Computed properties of Cs2In2Br3Cl3 (Fmm2)

Cs2In2Br3Cl3 was derived from Cs2Tl2Br3Cl3 (Fmm2; itself made from CsTlCl3 by substitution) by replacing Tl by In.

VASP relaxed the cell in PBEsol, with PBE PAW potentials (Cl, Br, In_d, Cs_sv), a 450 eV cutoff, Gaussian smearing of 0.02 eV. That geometry also served for the hybrid HSE06@PBE (GPAW). A copy was also relaxed with the machine-learned potential SevenNet-0.

Computing times, on virtual CPUs of a shared Intel Xeon server
Method | k-points | One run
PBEsol (VASP) | 4×4×4 | not given
revTPSS (VASP) | 4×4×4 | not given
HSE06@PBE (GPAW) | 2×2×2 | 1.8 min on 2 CPUs
SevenNet-0 | n/a | under 1 s on 1 CPU
One run is the wall time to compute the 10-atom cell from scratch, at fixed geometry with those k-points, plus any analysis of its bands, orbitals and charges, which differs between methods.

The formation energy's elemental references include the Br2 molecule.

The crystal is orthorhombic (Fmm2). Its primitive cell in POSCAR format:
Cs2In2Br3Cl3
1.0
0 -5.435 5.5734
-5.6975 0 5.5734
-5.6975 -5.435 0
Cl Br Cs In
3 3 2 2
Direct
0.2321 0.2321 0.7679
0.2383 0.7715 0.2285
0.7715 0.2383 0.7617
0.2385 0.7658 0.7615
0.7627 0.7627 0.2373
0.7658 0.2385 0.2342
0.2474 0.2474 0.2526
0.7474 0.7474 0.7526
0.4922 0.4922 0.5078
0.0041 0.0041 0.9959

In has 3 Br at 2.69 to 3.01 and 3 Cl at 2.54 to 2.90 Å.

Property | Method and value
Band gap (eV) | PBEsol gives 0.78, HSE06@PBE gives 1.39
Formation energy (eV/atom) | PBEsol gives −1.423, SevenNet-0 gives −1.449
Volume per atom (Å³) | PBEsol gives 34.52, SevenNet-0 gives 37.59
Harmonic-mean electron mass (m_e) | PBEsol gives 0.256
Harmonic-mean hole mass (m_e) | PBEsol gives 0.50

In PBEsol the gap is indirect; the valence edge is mainly In s and Br p.

At 0 K, SevenNet-0 finds it unstable, with imaginary vibration at the zone centre (down to 37i cm⁻¹).